OsSi4Sb4 (P1)

OsSi4Sb4 was derived from OsSi4P4 (P1) by replacing P by Sb.

Method
We optimised the atoms and lattice with plane-wave r2SCAN in our DFT code. We then ran the hybrid HSE06 (VASP) on the result. For comparison we relaxed it with PBEsol (our DFT code).

Computing times, on virtual CPUs of a shared Intel Xeon server
Method | k-points | One run
r2SCAN (our DFT code) | 6×5×5 | 2.9 min on 2 CPUs
PBEsol (our DFT code) | 6×5×5 | 2.5 min on 2 CPUs
r2SCAN+SOC (our DFT code) | 6×5×5 | 9.8 min on 2 CPUs
HSE06 (VASP) | 3×3×3 | not given
PBE0+SOC (our DFT code) | 3×3×3 | 9.8 min on 4 CPUs
One run is the wall time to compute the 9-atom cell from scratch, at fixed geometry with those k-points, plus any analysis of its bands, orbitals and charges, which differs between methods.

Spin-orbit coupling is left out of the properties listed below, though the crystal holds Os and Sb.

Structure
Triclinic, P1 (No. 1), with a = 5.510 Å, b = 6.268 Å, c = 6.848 Å, α = 85.2°, β = 68.6°, γ = 70.3°
Si (0.237, 0.350, 0.431), (0.326, 0.616, 0.892), (0.698, 0.789, 0.208), (0.856, 0.968, 0.709)
Sb (0.164, 0.008, 0.315), (0.336, 0.222, 0.769), (0.636, 0.412, 0.114), (0.755, 0.648, 0.567)
Os (0.997, 0.979, 0.993)

Properties
Property | r2SCAN | HSE06 | PBEsol
Band gap (eV) | 1.10 | 1.54 | 0.85
Formation energy (eV/atom) | 0.050 | n/a | 0.056
Volume per atom (Å³) | 23.00 | n/a | 22.62
Bulk modulus (GPa) | n/a | n/a | 90
Harmonic-mean hole mass (m_e) | 1.24 | n/a | 0.87
Shear modulus (GPa) | n/a | n/a | 57

In r2SCAN the gap is indirect; the valence edge is mainly Os d and Sb p. VdW-DF2 in the program VASP disagrees on the volume per atom, giving 25.82 Å³. PBE0 typically makes a semiconductor's gap 0.5 eV too wide. The hybrid PBE0+SOC in our DFT code disagrees on the band gap, giving 1.99 eV.

Stability
At 0 K, r2SCAN finds no imaginary vibration at the zone centre. In r2SCAN it is unstable against its elements.